Relaxed structures: LaPtGe2

In LaPtGe2, a fraction x of the Ge atoms was replaced by Si. Every composition used one cell of 8 atoms with 4 of these sites, and the atoms and the lattice relaxed.

LaPtGe2 (Cmcm), relaxed in mBEEF (VASP):
{"group": "Cmcm", "cell": {"a": 4.354, "b": 17.27, "c": 4.392}, "sites": [["Ge", "4c", 0, 0.2503, 0.75], ["Ge", "4c", 0, 0.4636, 0.25], ["La", "4c", 0, 0.1085, 0.25], ["Pt", "4c", 0, 0.3221, 0.25]]}

LaPtGe2 (Cmcm), relaxed in r2SCAN+SOC (our DFT code):
{"group": "Cmcm", "cell": {"a": 4.426, "b": 17.244, "c": 4.433}, "sites": [["Ge", "4c", 0, 0.25, 0.75], ["Ge", "4c", 0, 0.4637, 0.25], ["La", "4c", 0, 0.1087, 0.25], ["Pt", "4c", 0, 0.3204, 0.25]]}

La2Pt2SiGe3 (Amm2), relaxed in PBEsol (our DFT code):
{"group": "Amm2", "cell": {"a": 4.359, "b": 4.373, "c": 17.059}, "sites": [["Ge", "2a", 0, 0, 0.2492], ["Ge", "2b", 0.5, 0, 0.4666], ["Ge", "2b", 0.5, 0, 0.7499], ["La", "2a", 0, 0, 0.8931], ["La", "2b", 0.5, 0, 0.1074], ["Pt", "2a", 0, 0, 0.6748], ["Pt", "2b", 0.5, 0, 0.3226], ["Si", "2a", 0, 0, 0.5364]]}

LaPtSiGe (Amm2), relaxed in PBEsol (our DFT code):
{"group": "Amm2", "cell": {"a": 4.327, "b": 4.35, "c": 16.935}, "sites": [["Ge", "2a", 0, 0, 0.2491], ["Ge", "2b", 0.5, 0, 0.4655], ["La", "2a", 0, 0, 0.893], ["La", "2b", 0.5, 0, 0.1072], ["Pt", "2a", 0, 0, 0.6785], ["Pt", "2b", 0.5, 0, 0.3191], ["Si", "2a", 0, 0, 0.5376], ["Si", "2b", 0.5, 0, 0.75]]}

LaPtSiGe (Amm2), relaxed in mBEEF (VASP):
{"group": "Amm2", "cell": {"a": 4.296, "b": 4.351, "c": 17.02}, "sites": [["Ge", "2a", 0, 0, 0.2495], ["Ge", "2b", 0.5, 0, 0.4642], ["La", "2a", 0, 0, 0.8928], ["La", "2b", 0.5, 0, 0.1071], ["Pt", "2a", 0, 0, 0.679], ["Pt", "2b", 0.5, 0, 0.3191], ["Si", "2a", 0, 0, 0.5382], ["Si", "2b", 0.5, 0, 0.7501]]}

LaPtSiGe (Amm2), relaxed in r2SCAN+SOC (our DFT code):
{"group": "Amm2", "cell": {"a": 4.35, "b": 4.395, "c": 17.055}, "sites": [["Ge", "2a", 0, 0, 0.249], ["Ge", "2b", 0.5, 0, 0.4652], ["La", "2a", 0, 0, 0.8928], ["La", "2b", 0.5, 0, 0.1072], ["Pt", "2a", 0, 0, 0.6791], ["Pt", "2b", 0.5, 0, 0.3183], ["Si", "2a", 0, 0, 0.5382], ["Si", "2b", 0.5, 0, 0.75]]}

LaPtSiGe (Amm2), relaxed in HSE06 (our DFT code):
{"group": "Amm2", "cell": {"a": 4.341, "b": 4.37, "c": 17.045}, "sites": [["Ge", "2a", 0, 0, 0.4651], ["Ge", "2b", 0.5, 0, 0.2495], ["La", "2a", 0, 0, 0.107], ["La", "2b", 0.5, 0, 0.8928], ["Pt", "2a", 0, 0, 0.3185], ["Pt", "2b", 0.5, 0, 0.6792], ["Si", "2a", 0, 0, 0.7495], ["Si", "2b", 0.5, 0, 0.5383]]}

La2Pt2Si3Ge (Amm2), relaxed in PBEsol (our DFT code):
{"group": "Amm2", "cell": {"a": 4.286, "b": 4.314, "c": 16.901}, "sites": [["Ge", "2a", 0, 0, 0.4646], ["La", "2a", 0, 0, 0.1073], ["La", "2b", 0.5, 0, 0.8928], ["Pt", "2a", 0, 0, 0.3167], ["Pt", "2b", 0.5, 0, 0.6809], ["Si", "2a", 0, 0, 0.7499], ["Si", "2b", 0.5, 0, 0.2491], ["Si", "2b", 0.5, 0, 0.5386]]}

LaPtSi2 (Cmcm), relaxed in r2SCAN (our DFT code):
{"group": "Cmcm", "cell": {"a": 4.364, "b": 16.904, "c": 4.271}, "sites": [["La", "4c", 0, 0.1059, 0.25], ["Pt", "4c", 0, 0.3192, 0.25], ["Si", "4c", 0, 0.2492, 0.75], ["Si", "4c", 0, 0.4636, 0.25]]}

LaPtSi2 (Cmcm), relaxed in r2SCAN+SOC (our DFT code):
{"group": "Cmcm", "cell": {"a": 4.36, "b": 16.891, "c": 4.269}, "sites": [["La", "4c", 0, 0.1059, 0.25], ["Pt", "4c", 0, 0.3193, 0.25], ["Si", "4c", 0, 0.2492, 0.75], ["Si", "4c", 0, 0.4636, 0.25]]}

LaPtSi2 (Cmcm), relaxed in HSE06 (our DFT code):
{"group": "Cmcm", "cell": {"a": 4.335, "b": 16.832, "c": 4.266}, "sites": [["La", "4c", 0, 0.1058, 0.25], ["Pt", "4c", 0, 0.3192, 0.25], ["Si", "4c", 0, 0.2497, 0.75], ["Si", "4c", 0, 0.4637, 0.25]]}
